Relaxed structures: ZrTiO4

In ZrTiO4, every Zr atom was replaced by V, Ge, Nb or Ta. Each began in the structure of ZrTiO4, and the atoms and the lattice relaxed within its symmetry.

VTiO4 (Cmmm), spin-polarized, relaxed in PBE (Quantum ESPRESSO):
{"group": "Cmmm", "cell": {"a": 6.507, "b": 6.566, "c": 2.902}, "sites": [["O", "4g", 0.1984, 0, 0], ["O", "4j", 0, 0.3074, 0.5], ["Ti", "2d", 0, 0, 0.5], ["V", "2b", 0, 0.5, 0]]}

GeTiO4 (Cmmm), relaxed in PBE (Quantum ESPRESSO):
{"group": "Cmmm", "cell": {"a": 6.458, "b": 6.488, "c": 2.911}, "sites": [["Ge", "2b", 0, 0.5, 0], ["O", "4g", 0.1987, 0, 0], ["O", "4j", 0, 0.31, 0.5], ["Ti", "2d", 0, 0, 0.5]]}

TaTiO4 (Cmmm), spin-polarized, relaxed in PBE (Quantum ESPRESSO):
{"group": "Cmmm", "cell": {"a": 6.663, "b": 6.797, "c": 3.019}, "sites": [["O", "4g", 0.1993, 0, 0], ["O", "4j", 0, 0.3011, 0.5], ["Ta", "2b", 0, 0.5, 0], ["Ti", "2d", 0, 0, 0.5]]}

VTiO4 (Cmmm), held on the lattice of ZrTiO4, spin-polarized, relaxed in PBE (Quantum ESPRESSO):
{"group": "Cmmm", "cell": {"a": 6.705, "b": 6.776, "c": 3.131}, "sites": [["O", "4h", 0.1845, 0.5, 0.5], ["O", "4i", 0, 0.1907, 0], ["Ti", "2d", 0, 0, 0.5], ["V", "2b", 0, 0.5, 0]]}
